Relaxed structures: MgCdTe2

A uniaxial stress strained MgCdTe2 along [001]. Positive strain is tensile. The atoms and the rest of the lattice relaxed, so that the only stress is the imposed one.

MgCdTe2 (P-4m2), -2.4% uniaxial strain along [001], relaxed in PBEsol (VASP):
{"group": "P-4m2", "cell": {"a": 4.627, "c": 6.282}, "sites": [["Cd", "1c", 0.5, 0.5, 0.5], ["Mg", "1a", 0, 0, 0], ["Te", "2g", 0, 0.5, 0.2455]]}

MgCdTe2 (P-4m2), -1.2% uniaxial strain along [001], relaxed in PBEsol (VASP):
{"group": "P-4m2", "cell": {"a": 4.605, "c": 6.36}, "sites": [["Cd", "1c", 0.5, 0.5, 0.5], ["Mg", "1a", 0, 0, 0], ["Te", "2g", 0, 0.5, 0.2458]]}

MgCdTe2 (P-4m2), +1.2% uniaxial strain along [001], relaxed in PBEsol (VASP):
{"group": "P-4m2", "cell": {"a": 4.561, "c": 6.514}, "sites": [["Cd", "1c", 0.5, 0.5, 0.5], ["Mg", "1a", 0, 0, 0], ["Te", "2g", 0, 0.5, 0.2464]]}

MgCdTe2 (P-4m2), +2.4% uniaxial strain along [001], relaxed in PBEsol (VASP):
{"group": "P-4m2", "cell": {"a": 4.539, "c": 6.591}, "sites": [["Cd", "1c", 0.5, 0.5, 0.5], ["Mg", "1a", 0, 0, 0], ["Te", "2g", 0, 0.5, 0.2467]]}

MgCdTe2 (P-4m2), +2.4% uniaxial strain along [001], other dimensions held, relaxed in PBEsol (VASP):
{"group": "P-4m2", "cell": {"a": 4.583, "c": 6.591}, "sites": [["Cd", "1c", 0.5, 0.5, 0.5], ["Mg", "1a", 0, 0, 0], ["Te", "2g", 0, 0.5, 0.2469]]}
